Relaxed structures: MgHg4S5

The Mg and Hg atoms of MgHg4S5 were arranged in different patterns on the sites that they share. All patterns used one cell of 20 atoms with 10 of these sites, and the atoms and the lattice relaxed.

MgHg4S5 (P3m1), P3m1 order with 20% unlike pairs, relaxed in PBEsol (VASP):
{"group": "P3m1", "cell": {"a": 4.141, "c": 33.584}, "sites": [["Hg", "1a", 0, 0, 0.392], ["Hg", "1a", 0, 0, 0.5955], ["Hg", "1a", 0, 0, 0.7991], ["Hg", "1b", "1/3", "2/3", 0.0949], ["Hg", "1b", "1/3", "2/3", 0.2897], ["Hg", "1b", "1/3", "2/3", 0.4937], ["Hg", "1b", "1/3", "2/3", 0.6973], ["Hg", "1b", "1/3", "2/3", 0.9007], ["Mg", "1a", 0, 0, 0.194], ["Mg", "1a", 0, 0, 0.9994], ["S", "1a", 0, 0, 0.1209], ["S", "1a", 0, 0, 0.316], ["S", "1a", 0, 0, 0.5195], ["S", "1a", 0, 0, 0.723], ["S", "1a", 0, 0, 0.9261], ["S", "1b", "1/3", "2/3", 0.0189], ["S", "1b", "1/3", "2/3", 0.2137], ["S", "1b", "1/3", "2/3", 0.4177], ["S", "1b", "1/3", "2/3", 0.6213], ["S", "1b", "1/3", "2/3", 0.8246]]}

MgHg4S5 (P3m1), P3m1 order with 20% unlike pairs, relaxed in r2SCAN (VASP):
{"group": "P3m1", "cell": {"a": 4.164, "c": 33.897}, "sites": [["Hg", "1a", 0, 0, 0.3916], ["Hg", "1a", 0, 0, 0.5953], ["Hg", "1a", 0, 0, 0.7992], ["Hg", "1b", "1/3", "2/3", 0.0947], ["Hg", "1b", "1/3", "2/3", 0.2892], ["Hg", "1b", "1/3", "2/3", 0.4934], ["Hg", "1b", "1/3", "2/3", 0.6972], ["Hg", "1b", "1/3", "2/3", 0.9009], ["Mg", "1a", 0, 0, 0.1938], ["Mg", "1a", 0, 0, 0.9995], ["S", "1a", 0, 0, 0.1214], ["S", "1a", 0, 0, 0.3157], ["S", "1a", 0, 0, 0.5195], ["S", "1a", 0, 0, 0.7233], ["S", "1a", 0, 0, 0.927], ["S", "1b", "1/3", "2/3", 0.0189], ["S", "1b", "1/3", "2/3", 0.2132], ["S", "1b", "1/3", "2/3", 0.4175], ["S", "1b", "1/3", "2/3", 0.6214], ["S", "1b", "1/3", "2/3", 0.8251]]}

MgHg4S5 (P63mc), relaxed in PBEsol (VASP):
{"group": "P6_3mc", "cell": {"a": 4.141, "c": 33.582}, "sites": [["Hg", "2b", "1/3", "2/3", 0.1987], ["Hg", "2b", "1/3", "2/3", 0.4021], ["Hg", "2b", "1/3", "2/3", 0.5965], ["Hg", "2b", "1/3", "2/3", 0.8005], ["Mg", "2b", "1/3", "2/3", 0.0008], ["S", "2b", "1/3", "2/3", 0.1227], ["S", "2b", "1/3", "2/3", 0.3261], ["S", "2b", "1/3", "2/3", 0.5204], ["S", "2b", "1/3", "2/3", 0.7244], ["S", "2b", "1/3", "2/3", 0.9275]]}

MgHg4S5 (P63mc), relaxed in r2SCAN (VASP):
{"group": "P6_3mc", "cell": {"a": 4.164, "c": 33.897}, "sites": [["Hg", "2b", "1/3", "2/3", 0.1985], ["Hg", "2b", "1/3", "2/3", 0.4021], ["Hg", "2b", "1/3", "2/3", 0.5961], ["Hg", "2b", "1/3", "2/3", 0.8004], ["Mg", "2b", "1/3", "2/3", 0.0007], ["S", "2b", "1/3", "2/3", 0.1226], ["S", "2b", "1/3", "2/3", 0.3263], ["S", "2b", "1/3", "2/3", 0.5202], ["S", "2b", "1/3", "2/3", 0.7245], ["S", "2b", "1/3", "2/3", 0.9283]]}

MgHg4S5 (P3m1), P3m1 order with 10% unlike pairs, relaxed in HSE06 (VASP):
{"group": "P3m1", "cell": {"a": 4.166, "c": 33.802}, "sites": [["Hg", "1a", 0, 0, 0.1928], ["Hg", "1a", 0, 0, 0.3968], ["Hg", "1a", 0, 0, 0.6005], ["Hg", "1a", 0, 0, 0.8042], ["Hg", "1b", "1/3", "2/3", 0.295], ["Hg", "1b", "1/3", "2/3", 0.4987], ["Hg", "1b", "1/3", "2/3", 0.7024], ["Hg", "1b", "1/3", "2/3", 0.9059], ["Mg", "1a", 0, 0, 0.0043], ["Mg", "1b", "1/3", "2/3", 0.0968], ["S", "1a", 0, 0, 0.1167], ["S", "1a", 0, 0, 0.3206], ["S", "1a", 0, 0, 0.5242], ["S", "1a", 0, 0, 0.7279], ["S", "1a", 0, 0, 0.9314], ["S", "1b", "1/3", "2/3", 0.0245], ["S", "1b", "1/3", "2/3", 0.2188], ["S", "1b", "1/3", "2/3", 0.4224], ["S", "1b", "1/3", "2/3", 0.6261], ["S", "1b", "1/3", "2/3", 0.8297]]}

MgHg4S5 (P3m1), P3m1 order with 10% unlike pairs, relaxed in PBEsol (VASP):
{"group": "P3m1", "cell": {"a": 4.142, "c": 33.572}, "sites": [["Hg", "1a", 0, 0, 0.1931], ["Hg", "1a", 0, 0, 0.3969], ["Hg", "1a", 0, 0, 0.6004], ["Hg", "1a", 0, 0, 0.804], ["Hg", "1b", "1/3", "2/3", 0.2952], ["Hg", "1b", "1/3", "2/3", 0.4986], ["Hg", "1b", "1/3", "2/3", 0.7022], ["Hg", "1b", "1/3", "2/3", 0.9056], ["Mg", "1a", 0, 0, 0.0044], ["Mg", "1b", "1/3", "2/3", 0.0972], ["S", "1a", 0, 0, 0.1168], ["S", "1a", 0, 0, 0.3208], ["S", "1a", 0, 0, 0.5243], ["S", "1a", 0, 0, 0.7278], ["S", "1a", 0, 0, 0.9309], ["S", "1b", "1/3", "2/3", 0.0243], ["S", "1b", "1/3", "2/3", 0.219], ["S", "1b", "1/3", "2/3", 0.4226], ["S", "1b", "1/3", "2/3", 0.6261], ["S", "1b", "1/3", "2/3", 0.8294]]}

MgHg4S5 (P3m1), P3m1 order with 10% unlike pairs, relaxed in r2SCAN (VASP):
{"group": "P3m1", "cell": {"a": 4.166, "c": 33.873}, "sites": [["Hg", "1a", 0, 0, 0.1924], ["Hg", "1a", 0, 0, 0.3966], ["Hg", "1a", 0, 0, 0.6004], ["Hg", "1a", 0, 0, 0.8043], ["Hg", "1b", "1/3", "2/3", 0.2947], ["Hg", "1b", "1/3", "2/3", 0.4985], ["Hg", "1b", "1/3", "2/3", 0.7023], ["Hg", "1b", "1/3", "2/3", 0.906], ["Mg", "1a", 0, 0, 0.0046], ["Mg", "1b", "1/3", "2/3", 0.0967], ["S", "1a", 0, 0, 0.1162], ["S", "1a", 0, 0, 0.3204], ["S", "1a", 0, 0, 0.5243], ["S", "1a", 0, 0, 0.7282], ["S", "1a", 0, 0, 0.932], ["S", "1b", "1/3", "2/3", 0.0245], ["S", "1b", "1/3", "2/3", 0.2186], ["S", "1b", "1/3", "2/3", 0.4224], ["S", "1b", "1/3", "2/3", 0.6263], ["S", "1b", "1/3", "2/3", 0.8301]]}
